Relaxed structures: TaMo2C2

In TaMo2C2, a fraction x of the Ta atoms was replaced by Cr. Every composition used one cell of 10 atoms with 2 of these sites, and the atoms and the lattice relaxed.

TaMo2C2 (C2/m), relaxed in r2SCAN:
{"group": "C2/m", "cell": {"a": 5.292, "b": 3.055, "c": 7.601, "beta": 103.47}, "sites": [["C", "4i", 0.1064, 0.5, 0.8199], ["Mo", "4i", 0.2198, 0, 0.6609], ["Ta", "2a", 0, 0, 0]]}

TaMo2C2 (C2/m), relaxed in PBEsol:
{"group": "C2/m", "cell": {"a": 5.262, "b": 3.037, "c": 7.56, "beta": 103.46}, "sites": [["C", "4i", 0.1061, 0.5, 0.819], ["Mo", "4i", 0.2198, 0, 0.6607], ["Ta", "2a", 0, 0, 0]]}

TaMo2C2 (C2/m), relaxed in r2SCAN+rVV10:
{"group": "C2/m", "cell": {"a": 5.282, "b": 3.049, "c": 7.585, "beta": 103.45}, "sites": [["C", "4i", 0.1065, 0.5, 0.8198], ["Mo", "4i", 0.2199, 0, 0.6605], ["Ta", "2a", 0, 0, 0]]}

TaMo2C2 (C2/m), relaxed in HSE06:
{"group": "C2/m", "cell": {"a": 5.265, "b": 3.037, "c": 7.56, "beta": 103.42}, "sites": [["C", "4i", 0.1065, 0.5, 0.819], ["Mo", "4i", 0.22, 0, 0.6608], ["Ta", "2a", 0, 0, 0]]}

TaMo2C2 (C2/m), relaxed in HSE12:
{"group": "C2/m", "cell": {"a": 5.256, "b": 3.032, "c": 7.553, "beta": 103.4}, "sites": [["C", "4i", 0.1066, 0.5, 0.8191], ["Mo", "4i", 0.2197, 0, 0.6608], ["Ta", "2a", 0, 0, 0]]}

TaCrMo4C4 (P2/m), spin-polarized, relaxed in PBEsol:
{"group": "P2/m", "cell": {"a": 5.17, "b": 3.011, "c": 7.42, "beta": 103.26}, "sites": [["C", "2m", 0.3854, 0, 0.1784], ["C", "2n", 0.0988, 0.5, 0.8296], ["Cr", "1a", 0, 0, 0], ["Mo", "2m", 0.2107, 0, 0.6643], ["Mo", "2n", 0.2779, 0.5, 0.339], ["Ta", "1e", 0.5, 0.5, 0]]}

TaCrMo4C4 (P2/m), spin-polarized, relaxed in r2SCAN+rVV10:
{"group": "P2/m", "cell": {"a": 5.187, "b": 3.028, "c": 7.493, "beta": 103.16}, "sites": [["C", "2m", 0.3871, 0, 0.1785], ["C", "2n", 0.1004, 0.5, 0.8268], ["Cr", "1a", 0, 0, 0], ["Mo", "2m", 0.2081, 0, 0.6615], ["Mo", "2n", 0.2823, 0.5, 0.341], ["Ta", "1e", 0.5, 0.5, 0]]}

TaCrMo4C4 (P2/m), spin-polarized, relaxed in HSE06 (doubtful):
{"group": "P2/m", "cell": {"a": 5.146, "b": 3.027, "c": 7.546, "beta": 103.91}, "sites": [["C", "2m", 0.3944, 0, 0.1789], ["C", "2n", 0.0932, 0.5, 0.8239], ["Cr", "1a", 0, 0, 0], ["Mo", "2m", 0.1896, 0, 0.6618], ["Mo", "2n", 0.3073, 0.5, 0.3444], ["Ta", "1e", 0.5, 0.5, 0]]}

TaCrMo4C4 (P2/m), spin-polarized, relaxed in HSE12:
{"group": "P2/m", "cell": {"a": 5.137, "b": 3.023, "c": 7.554, "beta": 103.95}, "sites": [["C", "2m", 0.3942, 0, 0.1786], ["C", "2n", 0.0932, 0.5, 0.8238], ["Cr", "1a", 0, 0, 0], ["Mo", "2m", 0.1896, 0, 0.6614], ["Mo", "2n", 0.3095, 0.5, 0.3446], ["Ta", "1e", 0.5, 0.5, 0]]}

CrMo2C2 (C2/m), spin-polarized, relaxed in r2SCAN:
{"group": "C2/m", "cell": {"a": 5.267, "b": 3.04, "c": 7.148, "beta": 104.19}, "sites": [["C", "4i", 0.1097, 0.5, 0.829], ["Cr", "2a", 0, 0, 0], ["Mo", "4i", 0.2219, 0, 0.6662]]}

CrMo2C2 (C2/m), spin-polarized, relaxed in PBEsol:
{"group": "C2/m", "cell": {"a": 5.146, "b": 2.97, "c": 7.191, "beta": 103.83}, "sites": [["C", "4i", 0.1121, 0.5, 0.8361], ["Cr", "2a", 0, 0, 0], ["Mo", "4i", 0.2224, 0, 0.6676]]}

CrMo2C2 (C2/m), spin-polarized, relaxed in r2SCAN+rVV10:
{"group": "C2/m", "cell": {"a": 5.251, "b": 3.032, "c": 7.14, "beta": 104.17}, "sites": [["C", "4i", 0.1099, 0.5, 0.8296], ["Cr", "2a", 0, 0, 0], ["Mo", "4i", 0.2218, 0, 0.6658]]}

CrMo2C2 (C2/m), spin-polarized, relaxed in HSE06:
{"group": "C2/m", "cell": {"a": 5.267, "b": 3.039, "c": 7.079, "beta": 104.36}, "sites": [["C", "4i", 0.1085, 0.5, 0.8255], ["Cr", "2a", 0, 0, 0], ["Mo", "4i", 0.222, 0, 0.6662]]}

CrMo2C2 (C2/m), spin-polarized, relaxed in HSE12:
{"group": "C2/m", "cell": {"a": 5.261, "b": 3.036, "c": 7.085, "beta": 104.33}, "sites": [["C", "4i", 0.1081, 0.5, 0.8243], ["Cr", "2a", 0, 0, 0], ["Mo", "4i", 0.2216, 0, 0.6654]]}
